Relaxed structures: Cd2Hg2Se3Te

In Cd2Hg2Se3Te, one Te atom in 4 was replaced by S, Br or Sb. All runs used one cell of 32 atoms, in which the atoms and the lattice relaxed.

Cd2Hg2Se3Te (R3m), relaxed in r2SCAN (VASP):
{"group": "R3m", "cell": {"a": 4.438, "c": 43.343}, "sites": [["Cd", "3a", 0, 0, 0.5016], ["Cd", "3a", 0, 0, 0.9962], ["Hg", "3a", 0, 0, 0.2487], ["Hg", "3a", 0, 0, 0.7535], ["Se", "3a", 0, 0, 0.1868], ["Se", "3a", 0, 0, 0.4401], ["Se", "3a", 0, 0, 0.9351], ["Te", "3a", 0, 0, 0.6881]]}

Cd2Hg2Se3Te (R3m), relaxed in PBEsol (VASP):
{"group": "R3m", "cell": {"a": 4.401, "c": 42.994}, "sites": [["Cd", "3a", 0, 0, 0.5015], ["Cd", "3a", 0, 0, 0.9962], ["Hg", "3a", 0, 0, 0.2488], ["Hg", "3a", 0, 0, 0.7535], ["Se", "3a", 0, 0, 0.1868], ["Se", "3a", 0, 0, 0.44], ["Se", "3a", 0, 0, 0.9351], ["Te", "3a", 0, 0, 0.6881]]}

Cd2Hg2Se3Te (R3m), relaxed in vdW-DF2 (VASP):
{"group": "R3m", "cell": {"a": 4.632, "c": 45.158}, "sites": [["Cd", "3a", 0, 0, 0.0035], ["Cd", "3a", 0, 0, 0.4984], ["Hg", "3a", 0, 0, 0.2467], ["Hg", "3a", 0, 0, 0.7514], ["Se", "3a", 0, 0, 0.0644], ["Se", "3a", 0, 0, 0.5596], ["Se", "3a", 0, 0, 0.8136], ["Te", "3a", 0, 0, 0.3124]]}

S substituting for Te in Cd2Hg2Se3Te (R3m), 1 in 4, relaxed in r2SCAN (VASP):
{"group": "R3m", "cell": {"a": 8.819, "c": 43.031}, "sites": [["Cd", "3a", 0, 0, 0.5013], ["Cd", "3a", 0, 0, 0.9962], ["Cd", "9b", 0.1672, 0.3344, 0.8344], ["Cd", "9b", 0.1784, 0.3569, 0.3318], ["Hg", "3a", 0, 0, 0.2513], ["Hg", "3a", 0, 0, 0.749], ["Hg", "9b", 0.001, 0.5005, 0.2486], ["Hg", "9b", 0.0014, 0.5007, 0.7529], ["S", "3a", 0, 0, 0.6876], ["Se", "3a", 0, 0, 0.1879], ["Se", "3a", 0, 0, 0.4397], ["Se", "3a", 0, 0, 0.9348], ["Se", "9b", 0.0043, 0.5021, 0.439], ["Se", "9b", 0.1667, 0.3335, 0.5198], ["Se", "9b", 0.1686, 0.3372, 0.27], ["Te", "9b", 0.1679, 0.3357, 0.0209]]}

S substituting for Te in Cd2Hg2Se3Te (R3m), 1 in 4, relaxed in PBEsol (VASP):
{"group": "R3m", "cell": {"a": 8.747, "c": 42.687}, "sites": [["Cd", "3a", 0, 0, 0.0037], ["Cd", "3a", 0, 0, 0.4988], ["Cd", "9b", 0.0009, 0.5004, 0.499], ["Cd", "9b", 0.0237, 0.5118, 0.0015], ["Hg", "3a", 0, 0, 0.2511], ["Hg", "3a", 0, 0, 0.7489], ["Hg", "9b", 0.1672, 0.3344, 0.0846], ["Hg", "9b", 0.1673, 0.3347, 0.5804], ["S", "3a", 0, 0, 0.3123], ["Se", "3a", 0, 0, 0.0651], ["Se", "3a", 0, 0, 0.5604], ["Se", "3a", 0, 0, 0.8121], ["Se", "9b", 0.0001, 0.5001, 0.8134], ["Se", "9b", 0.0036, 0.5018, 0.0633], ["Se", "9b", 0.1688, 0.3377, 0.8944], ["Te", "9b", 0.0026, 0.5013, 0.3125]]}

S substituting for Te in Cd2Hg2Se3Te (R3m), 1 in 4, relaxed in vdW-DF2 (VASP):
{"group": "R3m", "cell": {"a": 9.197, "c": 44.842}, "sites": [["Cd", "3a", 0, 0, 0.5014], ["Cd", "3a", 0, 0, 0.9968], ["Cd", "9b", 0.1674, 0.3347, 0.8343], ["Cd", "9b", 0.179, 0.3581, 0.332], ["Hg", "3a", 0, 0, 0.2514], ["Hg", "3a", 0, 0, 0.7498], ["Hg", "9b", 0.0002, 0.5001, 0.7524], ["Hg", "9b", 0.0003, 0.5001, 0.2484], ["S", "3a", 0, 0, 0.6872], ["Se", "3a", 0, 0, 0.1876], ["Se", "3a", 0, 0, 0.4401], ["Se", "3a", 0, 0, 0.9356], ["Se", "9b", 0.003, 0.5015, 0.4393], ["Se", "9b", 0.1668, 0.3337, 0.5195], ["Se", "9b", 0.1689, 0.3378, 0.2705], ["Te", "9b", 0.1681, 0.3362, 0.0203]]}

Br substituting for Te in Cd2Hg2Se3Te (R3m), 1 in 4, relaxed in r2SCAN (VASP):
{"group": "R3m", "cell": {"a": 8.896, "c": 43.56}, "sites": [["Br", "3a", 0, 0, 0.6834], ["Cd", "3a", 0, 0, 0.5027], ["Cd", "3a", 0, 0, 0.9945], ["Cd", "9b", 0.0115, 0.5058, 0.9945], ["Cd", "9b", 0.1688, 0.3376, 0.8349], ["Hg", "3a", 0, 0, 0.2504], ["Hg", "3a", 0, 0, 0.7674], ["Hg", "9b", 0.1679, 0.3358, 0.5813], ["Hg", "9b", 0.1704, 0.3409, 0.0872], ["Se", "3a", 0, 0, 0.1879], ["Se", "3a", 0, 0, 0.441], ["Se", "3a", 0, 0, 0.9342], ["Se", "9b", 0.1674, 0.3348, 0.5194], ["Se", "9b", 0.1685, 0.3369, 0.2677], ["Se", "9b", 0.1699, 0.3398, 0.7731], ["Te", "9b", 0.003, 0.5015, 0.688]]}

Br substituting for Te in Cd2Hg2Se3Te (R3m), 1 in 4, relaxed in PBEsol (VASP):
{"group": "R3m", "cell": {"a": 8.815, "c": 43.251}, "sites": [["Br", "3a", 0, 0, 0.6837], ["Cd", "3a", 0, 0, 0.5027], ["Cd", "3a", 0, 0, 0.9945], ["Cd", "9b", 0.0105, 0.5052, 0.9946], ["Cd", "9b", 0.1687, 0.3373, 0.8348], ["Hg", "3a", 0, 0, 0.2503], ["Hg", "3a", 0, 0, 0.7671], ["Hg", "9b", 0.1678, 0.3356, 0.5814], ["Hg", "9b", 0.1705, 0.3409, 0.0869], ["Se", "3a", 0, 0, 0.188], ["Se", "3a", 0, 0, 0.441], ["Se", "3a", 0, 0, 0.9343], ["Se", "9b", 0.1674, 0.3348, 0.5196], ["Se", "9b", 0.1684, 0.3368, 0.2678], ["Se", "9b", 0.1703, 0.3406, 0.773], ["Te", "9b", 0.0031, 0.5016, 0.6881]]}

Br substituting for Te in Cd2Hg2Se3Te (R3m), 1 in 4, relaxed in vdW-DF2 (VASP):
{"group": "R3m", "cell": {"a": 9.269, "c": 45.419}, "sites": [["Br", "3a", 0, 0, 0.3153], ["Cd", "3a", 0, 0, 0.0055], ["Cd", "3a", 0, 0, 0.4972], ["Cd", "9b", 0.0037, 0.5018, 0.4985], ["Cd", "9b", 0.1726, 0.3452, 0.3383], ["Hg", "3a", 0, 0, 0.2357], ["Hg", "3a", 0, 0, 0.7499], ["Hg", "9b", 0.0018, 0.5009, 0.7521], ["Hg", "9b", 0.0076, 0.5038, 0.2465], ["Se", "3a", 0, 0, 0.0654], ["Se", "3a", 0, 0, 0.5586], ["Se", "3a", 0, 0, 0.8126], ["Se", "9b", 0.0012, 0.5006, 0.814], ["Se", "9b", 0.0038, 0.5019, 0.0648], ["Se", "9b", 0.0061, 0.503, 0.56], ["Te", "9b", 0.1686, 0.3371, 0.6457]]}

Sb substituting for Te in Cd2Hg2Se3Te (R3m), 1 in 4, spin-polarized, relaxed in r2SCAN (VASP):
{"group": "R3m", "cell": {"a": 8.826, "c": 43.693}, "sites": [["Cd", "3a", 0, 0, 0.0035], ["Cd", "3a", 0, 0, 0.4988], ["Cd", "9b", 0.1683, 0.3365, 0.8318], ["Cd", "9b", 0.1687, 0.3375, 0.3379], ["Hg", "3a", 0, 0, 0.2534], ["Hg", "3a", 0, 0, 0.7538], ["Hg", "9b", 0.1669, 0.3338, 0.0844], ["Hg", "9b", 0.1697, 0.3395, 0.5777], ["Sb", "3a", 0, 0, 0.3148], ["Se", "3a", 0, 0, 0.0641], ["Se", "3a", 0, 0, 0.5597], ["Se", "3a", 0, 0, 0.8145], ["Se", "9b", 0.167, 0.3341, 0.1458], ["Se", "9b", 0.1686, 0.3372, 0.3984], ["Se", "9b", 0.1703, 0.3405, 0.8927], ["Te", "9b", 0.0002, 0.5001, 0.3105]]}

Sb substituting for Te in Cd2Hg2Se3Te (R3m), 1 in 4, spin-polarized, relaxed in PBEsol (VASP):
{"group": "R3m", "cell": {"a": 8.752, "c": 43.344}, "sites": [["Cd", "3a", 0, 0, 0.5012], ["Cd", "3a", 0, 0, 0.9966], ["Cd", "9b", 0.0021, 0.501, 0.9954], ["Cd", "9b", 0.0026, 0.5013, 0.5014], ["Hg", "3a", 0, 0, 0.2466], ["Hg", "3a", 0, 0, 0.7479], ["Hg", "9b", 0.0002, 0.5001, 0.249], ["Hg", "9b", 0.0049, 0.5025, 0.7551], ["Sb", "3a", 0, 0, 0.686], ["Se", "3a", 0, 0, 0.1858], ["Se", "3a", 0, 0, 0.4402], ["Se", "3a", 0, 0, 0.936], ["Se", "9b", 0.0005, 0.5003, 0.1875], ["Se", "9b", 0.0033, 0.5017, 0.935], ["Se", "9b", 0.0061, 0.5031, 0.4405], ["Te", "9b", 0.1671, 0.3342, 0.0227]]}

Sb substituting for Te in Cd2Hg2Se3Te (R3m), 1 in 4, spin-polarized, relaxed in vdW-DF2 (VASP):
{"group": "R3m", "cell": {"a": 9.219, "c": 45.516}, "sites": [["Cd", "3a", 0, 0, 0.5012], ["Cd", "3a", 0, 0, 0.9967], ["Cd", "9b", 0.0038, 0.5019, 0.5015], ["Cd", "9b", 0.0079, 0.504, 0.9957], ["Hg", "3a", 0, 0, 0.2457], ["Hg", "3a", 0, 0, 0.7447], ["Hg", "9b", 0.0006, 0.5003, 0.2489], ["Hg", "9b", 0.008, 0.504, 0.7564], ["Sb", "3a", 0, 0, 0.6833], ["Se", "3a", 0, 0, 0.1849], ["Se", "3a", 0, 0, 0.4406], ["Se", "3a", 0, 0, 0.9364], ["Se", "9b", 0.0008, 0.5004, 0.1872], ["Se", "9b", 0.0044, 0.5022, 0.9354], ["Se", "9b", 0.0098, 0.5049, 0.4409], ["Te", "9b", 0.0007, 0.5004, 0.6894]]}
